Computed properties of Mg3NiO4 (Cmmm)

The starting structure is a calculated one from the Open Quantum Materials Database.

How was it computed?
Our DFT code relaxed the cell in HSE06, with our DFT code's soft PAW datasets, plane waves to 420 eV, Gaussian smearing of 0.02 eV. That geometry also served for vdW-DF-cx+U+SOC (VASP; U = 6.2 eV on Ni d, U = 7.5 eV on Zn d). A copy was also relaxed with r2SCAN (our DFT code).

Computing times, on virtual CPUs of a shared Intel Xeon server
Method | k-points | One run
HSE06 (our DFT code) | 5×5×9 | 73 s on 4 CPUs
r2SCAN (our DFT code) | 5×5×9 | 75 s on 1 CPU
vdW-DF-cx+U+SOC (VASP) | 5×5×9 | not given
SCAN (VASP) | 5×5×9 | not given
OFR2 (VASP) | 5×5×9 | not given
r2SCANh (our DFT code) | 3×3×5 | 86 s on 1 CPU
RPA@r2SCAN (VASP) | n/a | not given
PBEsol+DMFT (w2dynamics) | 14×8×8 | not given
One run is the wall time to compute the 8-atom cell from scratch, at fixed geometry with those k-points, plus any analysis of its bands, orbitals and charges, which differs between methods. Semilocal runs correct the energies, forces and stresses of r2SCANh (our DFT code) for a coarse k-mesh, and a single run's time leaves them out. The RPA's time for a cell covers about twenty starts of its program, on the primitive cell and several k-meshes, which count as one run. DMFT's k-points and times are for primitive cells, which can have fewer atoms, and one run covers its bands and all the iterations of its loop.

Bulk Mg3NiO4 was computed with parallel spins. At its relaxed geometry under PBEsol, the lower of two antiparallel starts ends within 15 meV per magnetic atom, so the true order is left open.

Where are the atoms?
The crystal is orthorhombic (Cmmm). Its primitive cell in POSCAR format:
Mg3NiO4
1.0
2.9599 -4.1902 0
2.9599 4.1902 0
0 0 2.9702
O Mg Ni
4 3 1
Direct
0.2483 0.2483 0.5
0.7517 0.7517 0.5
0.7514 0.2486 0
0.2486 0.7514 0
0 0 0
0 0.5 0.5
0.5 0 0.5
0.5 0.5 0

What does the calculation predict?
Property | Method and value
Band gap (eV) | HSE06 gives 4.95, r2SCAN gives 2.69, vdW-DF-cx+U+SOC gives 3.72
Formation energy (eV/atom) | HSE06 gives −2.478, r2SCAN gives −2.522
Spin moment per atom (μB) | HSE06 gives 0.25, r2SCAN gives 0.25, vdW-DF-cx+U+SOC gives 0.25
Volume per atom (Å³) | HSE06 gives 9.21, r2SCAN gives 9.21
Bulk modulus (GPa) | HSE06 gives 178, r2SCAN gives 178

Local-orbital LDA in the program CP2K disagrees on the band gap, giving 0.77 eV. PBEsol in our DFT code disagrees on the band gap, giving 1.02 eV. Dynamical mean-field theory (PBEsol+DMFT in w2dynamics; U = 8.9 eV and J = 0.93 eV on Ni d; a static U of 8 eV on O p) describes the paramagnet at 600 K. Such results depend on U and J, and a gap is typically 0.6 eV off. The paramagnet is an insulator, whose states are 63% Ni d just below the gap and 90% just above. It has a gap of about 5.9 eV and unscreened d moments of up to 1.9 μB.

What is known of its stability?
At 0 K, PBEsol in our DFT code finds no imaginary vibration at the zone centre. The RPA's numerical error is about 5 meV per atom in a crystal with a clear gap and 15 in one without (40 in a magnetic metal), or at times three times that, so it doesn't resolve smaller differences. Its formation energies count from magnetic elements whose own energies can be 0.1 to 0.2 eV per atom off. In RPA@r2SCAN (VASP), at the HSE06 geometry, this crystal's formation energy from the elements is −2.584 eV/atom.